Relaxed structures: Sn

Films of Sn with (001) faces were cut to different thicknesses. Hydrogen caps every broken bond. The in-plane lattice was held at the bulk's, and all atoms relaxed.

The (001) surface of Sn (Fd-3m), 5.0 Å film, hydrogen-capped, relaxed in PBE (VASP):
7
Lattice="4.7044 0 0 0 4.7044 0 0 0 18.3385" pbc="T T F"
H 0.969 0 6.536
H 3.735 0 6.536
Sn 2.352 0 7.572
Sn 2.352 2.352 9.169
Sn 0 2.352 10.767
H 0 0.969 11.802
H 0 3.735 11.802

The (001) surface of Sn (Fd-3m), 6.6 Å film, hydrogen-capped, relaxed in PBE (VASP):
8
Lattice="4.7044 0 0 0 4.7044 0 0 0 19.9973" pbc="T T F"
H 0.968 0 6.537
H 3.736 0 6.537
Sn 2.352 0 7.574
Sn 2.352 2.352 9.18
Sn 0 2.352 10.817
Sn 0 0 12.423
H 1.384 0 13.461
H 3.32 0 13.461

The (001) surface of Sn (Fd-3m), 8.3 Å film, hydrogen-capped, relaxed in PBE (VASP):
9
Lattice="4.7044 0 0 0 4.7044 0 0 0 21.6562" pbc="T T F"
H 0.967 0 6.536
H 3.737 0 6.536
Sn 2.352 0 7.574
Sn 2.352 2.352 9.185
Sn 0 2.352 10.828
Sn 0 0 12.471
Sn 2.352 0 14.082
H 2.352 1.385 15.12
H 2.352 3.319 15.12
